Relaxed structures: InSb

In InSb, every In atom was replaced by Al or Ga. Each began in the structure of InSb, and the atoms and the lattice relaxed within its symmetry.

GaSb (P63mc), held on the lattice of InSb, relaxed in PBEsol (VASP):
{"group": "P6_3mc", "cell": {"a": 4.6, "c": 7.568}, "sites": [["Ga", "2b", "1/3", "2/3", 0.0002], ["Sb", "2b", "1/3", "2/3", 0.3753]]}
